Relaxed structures: SnGe2Si3N8

A uniaxial stress strained SnGe2Si3N8 along [010]. Positive strain is tensile. Indices refer to the conventional cell of the ordered crystal (Pm). The atoms and the rest of the lattice relaxed, so that the only stress is the imposed one.

SnGe2Si3N8 (Pm), -2% uniaxial strain along [010], relaxed in PBE (VASP):
{"group": "Pm", "cell": {"a": 7.884, "b": 3.006, "c": 8.011, "beta": 117.83}, "sites": [["Ge", "1a", 0.2474, 0, 0.4301], ["Ge", "1b", 0.8373, 0.5, 0.226], ["N", "1a", 0.2648, 0, 0.9953], ["N", "1a", 0.3382, 0, 0.6882], ["N", "1a", 0.7046, 0, 0.6762], ["N", "1a", 0.9837, 0, 0.2814], ["N", "1b", 0.0205, 0.5, 0.6796], ["N", "1b", 0.3382, 0.5, 0.3763], ["N", "1b", 0.6554, 0.5, 0.9626], ["N", "1b", 0.6887, 0.5, 0.3491], ["Si", "1a", 0.1571, 0, 0.7549], ["Si", "1a", 0.59, 0, 0.824], ["Si", "1b", 0.7683, 0.5, 0.5947], ["Sn", "1b", 0.4057, 0.5, 0.1617]]}

SnGe2Si3N8 (Pm), -1% uniaxial strain along [010], relaxed in PBE (VASP):
{"group": "Pm", "cell": {"a": 7.871, "b": 3.037, "c": 8.003, "beta": 117.9}, "sites": [["Ge", "1a", 0.2469, 0, 0.4297], ["Ge", "1b", 0.8372, 0.5, 0.2256], ["N", "1a", 0.2664, 0, 0.9961], ["N", "1a", 0.3383, 0, 0.6881], ["N", "1a", 0.7051, 0, 0.6757], ["N", "1a", 0.9824, 0, 0.2815], ["N", "1b", 0.0216, 0.5, 0.6811], ["N", "1b", 0.336, 0.5, 0.3757], ["N", "1b", 0.656, 0.5, 0.9616], ["N", "1b", 0.6885, 0.5, 0.3491], ["Si", "1a", 0.1573, 0, 0.7553], ["Si", "1a", 0.5908, 0, 0.8239], ["Si", "1b", 0.7687, 0.5, 0.5949], ["Sn", "1b", 0.4047, 0.5, 0.1616]]}

SnGe2Si3N8 (Pm), +1% uniaxial strain along [010], relaxed in PBE (VASP):
{"group": "Pm", "cell": {"a": 7.844, "b": 3.098, "c": 7.986, "beta": 118.02}, "sites": [["Ge", "1a", 0.2457, 0, 0.4286], ["Ge", "1b", 0.837, 0.5, 0.2249], ["N", "1a", 0.2695, 0, 0.998], ["N", "1a", 0.3386, 0, 0.688], ["N", "1a", 0.7061, 0, 0.6748], ["N", "1a", 0.9799, 0, 0.2815], ["N", "1b", 0.0237, 0.5, 0.6842], ["N", "1b", 0.3317, 0.5, 0.3746], ["N", "1b", 0.6572, 0.5, 0.9597], ["N", "1b", 0.6881, 0.5, 0.349], ["Si", "1a", 0.1578, 0, 0.7561], ["Si", "1a", 0.5922, 0, 0.8237], ["Si", "1b", 0.7696, 0.5, 0.5954], ["Sn", "1b", 0.4028, 0.5, 0.1614]]}

SnGe2Si3N8 (Pm), +2% uniaxial strain along [010], relaxed in PBE (VASP):
{"group": "Pm", "cell": {"a": 7.831, "b": 3.129, "c": 7.977, "beta": 118.08}, "sites": [["Ge", "1a", 0.2451, 0, 0.4281], ["Ge", "1b", 0.8369, 0.5, 0.2245], ["N", "1a", 0.2709, 0, 0.999], ["N", "1a", 0.3388, 0, 0.6879], ["N", "1a", 0.7066, 0, 0.6744], ["N", "1a", 0.9787, 0, 0.2814], ["N", "1b", 0.0248, 0.5, 0.6858], ["N", "1b", 0.3295, 0.5, 0.3741], ["N", "1b", 0.6577, 0.5, 0.9588], ["N", "1b", 0.6879, 0.5, 0.3489], ["Si", "1a", 0.1582, 0, 0.7567], ["Si", "1a", 0.5929, 0, 0.8236], ["Si", "1b", 0.7701, 0.5, 0.5956], ["Sn", "1b", 0.4018, 0.5, 0.1613]]}

SnGe2Si3N8 (Pm), +2% uniaxial strain along [010], other dimensions held, relaxed in PBE (VASP):
{"group": "Pm", "cell": {"a": 7.858, "b": 3.129, "c": 7.995, "beta": 117.97}, "sites": [["Ge", "1a", 0.2438, 0, 0.4276], ["Ge", "1b", 0.8361, 0.5, 0.2239], ["N", "1a", 0.2738, 0, 0.9994], ["N", "1a", 0.3385, 0, 0.6873], ["N", "1a", 0.7064, 0, 0.6741], ["N", "1a", 0.978, 0, 0.2813], ["N", "1b", 0.0253, 0.5, 0.687], ["N", "1b", 0.3276, 0.5, 0.3728], ["N", "1b", 0.6573, 0.5, 0.9583], ["N", "1b", 0.6882, 0.5, 0.3494], ["Si", "1a", 0.1592, 0, 0.7576], ["Si", "1a", 0.5922, 0, 0.8228], ["Si", "1b", 0.771, 0.5, 0.596], ["Sn", "1b", 0.4028, 0.5, 0.1624]]}
